Computed properties of Zn5Ge3O8 (Cm)

Zn5Ge3O8 was derived from Sn5Ge3O8 (Cm; itself made from SnO by substitution) by replacing Sn by Zn.

How was it computed?
Structure relaxed by rev-vdW-DF2 in the program VASP. Also run on that structure: the hybrid PBE0@PBE (GPAW).

Computing times, on virtual CPUs of a shared server
Method | k-points | One run
rev-vdW-DF2 (VASP) | 9×9×1 | not given
PBE0@PBE (GPAW) | 4×4×1 | 5.2 min on 4 CPUs
One run is the wall time to compute the 16-atom cell from scratch, at fixed geometry with those k-points, plus any analysis of its bands, orbitals and charges, which differs between methods.

An atom moved by 3.8 Å as the cell relaxed, so its bonds may not be those that it was built with. The cell's proportions changed by 55% as it relaxed. A machine-learned potential finds that this structure, once disturbed, distorts and gains at least 72 meV per atom. The PBE0@PBE k-mesh misses a band edge, which was reached by a step of 0.27 eV along the rev-vdW-DF2 bands.

Where are the atoms?
The crystal is monoclinic, Cm (No. 8), with a = 5.696 Å, b = 3.406 Å, c = 21.095 Å, β = 90.8°. Its sites are O 2a (0.082, 0, 0.0187), 2a (0.438, 0, 0.2636), 2a (0.744, 0, 0.0987), 2a (0.790, 0, 0.3859), 2a (0.141, 0, 0.5083), 2a (0.416, 0, 0.7764), 2a (0.494, 0, 0.6316), 2a (0.760, 0, 0.8524); Ge 2a (0.082, 0, 0.1156), 2a (0.704, 0, 0.7284), 2a (0.425, 0, 0.8710); Zn 2a (0.420, 0, 0.9895), 2a (0.099, 0, 0.2341), 2a (0.450, 0, 0.3586), 2a (0.801, 0, 0.4810), 2a (0.154, 0, 0.6031).

What does the calculation predict?
Band gap (eV): rev-vdW-DF2 gives 0.39, PBE0@PBE gives 1.77
Formation energy (eV/atom): rev-vdW-DF2 gives −1.291
Volume per atom (Å³): rev-vdW-DF2 gives 12.79
Harmonic-mean electron mass (m_e): rev-vdW-DF2 gives 0.175

In rev-vdW-DF2 the gap is indirect; the conduction edge is mainly Zn s and O s.